Relaxed structures: Ge15Si

One point defect at a time was put into Ge15Si: Ge vacancy (site 2 of 15); Ge vacancy (site 10 of 15). The perfect cell has 48 atoms. Its lattice was held, and the atoms relaxed.

Ge15Si (P3m1), relaxed in PBE (GPAW):
{"group": "P3m1", "cell": {"a": 4.058, "c": 26.608}, "sites": [["Ge", "1a", 0, 0, 0.0777], ["Ge", "1a", 0, 0, 0.1721], ["Ge", "1a", 0, 0, 0.58], ["Ge", "1b", "1/3", "2/3", 0.3288], ["Ge", "1b", "1/3", "2/3", 0.4231], ["Ge", "1b", "1/3", "2/3", 0.8266], ["Ge", "1b", "1/3", "2/3", 0.9209], ["Ge", "1c", "2/3", "1/3", 0.046], ["Ge", "1c", "2/3", "1/3", 0.2037], ["Ge", "1c", "2/3", "1/3", 0.2971], ["Ge", "1c", "2/3", "1/3", 0.4548], ["Ge", "1c", "2/3", "1/3", 0.5482], ["Ge", "1c", "2/3", "1/3", 0.7013], ["Ge", "1c", "2/3", "1/3", 0.795], ["Ge", "1c", "2/3", "1/3", 0.9526], ["Si", "1a", 0, 0, 0.6721]]}

A neutral Ge vacancy (site 2 of 15) in Ge15Si (P3m1), 48-atom cell, spin-polarized, relaxed in PBE (GPAW):
{"group": "P31m", "cell": {"a": 7.029, "c": 26.608}, "sites": [["Ge", "1a", 0, 0, 0.0456], ["Ge", "1a", 0, 0, 0.2872], ["Ge", "1a", 0, 0, 0.4482], ["Ge", "1a", 0, 0, 0.5417], ["Ge", "1a", 0, 0, 0.7008], ["Ge", "1a", 0, 0, 0.7952], ["Ge", "1a", 0, 0, 0.9524], ["Ge", "2b", "1/3", "2/3", 0.0508], ["Ge", "2b", "1/3", "2/3", 0.2004], ["Ge", "2b", "1/3", "2/3", 0.2943], ["Ge", "2b", "1/3", "2/3", 0.4464], ["Ge", "2b", "1/3", "2/3", 0.5406], ["Ge", "2b", "1/3", "2/3", 0.7007], ["Ge", "2b", "1/3", "2/3", 0.7947], ["Ge", "2b", "1/3", "2/3", 0.956], ["Ge", "3c", 0, 0.2869, 0.1777], ["Ge", "3c", 0, 0.3264, 0.0822], ["Ge", "3c", 0, 0.3336, 0.6684], ["Ge", "3c", 0, 0.3341, 0.5733], ["Ge", "3c", 0, 0.6644, 0.9224], ["Ge", "3c", 0, 0.6658, 0.8272], ["Ge", "3c", 0, 0.6697, 0.4147], ["Si", "3c", 0, 0.6699, 0.3216]]}

A neutral Ge vacancy (site 10 of 15) in Ge15Si (P3m1), 48-atom cell, spin-polarized, relaxed in PBE (GPAW):
{"group": "P31m", "cell": {"a": 7.029, "c": 26.608}, "sites": [["Ge", "1a", 0, 0, 0.0333], ["Ge", "1a", 0, 0, 0.2034], ["Ge", "1a", 0, 0, 0.2973], ["Ge", "1a", 0, 0, 0.4517], ["Ge", "1a", 0, 0, 0.5462], ["Ge", "1a", 0, 0, 0.7035], ["Ge", "1a", 0, 0, 0.7968], ["Ge", "2b", "1/3", "2/3", 0.0457], ["Ge", "2b", "1/3", "2/3", 0.2011], ["Ge", "2b", "1/3", "2/3", 0.2959], ["Ge", "2b", "1/3", "2/3", 0.4517], ["Ge", "2b", "1/3", "2/3", 0.5457], ["Ge", "2b", "1/3", "2/3", 0.707], ["Ge", "2b", "1/3", "2/3", 0.8019], ["Ge", "2b", "1/3", "2/3", 0.9523], ["Ge", "3c", 0, 0.3258, 0.0743], ["Ge", "3c", 0, 0.3296, 0.1698], ["Ge", "3c", 0, 0.3342, 0.5781], ["Ge", "3c", 0, 0.3356, 0.6735], ["Ge", "3c", 0, 0.6664, 0.4193], ["Ge", "3c", 0, 0.6736, 0.8334], ["Ge", "3c", 0, 0.7118, 0.929], ["Si", "3c", 0, 0.6659, 0.3262]]}
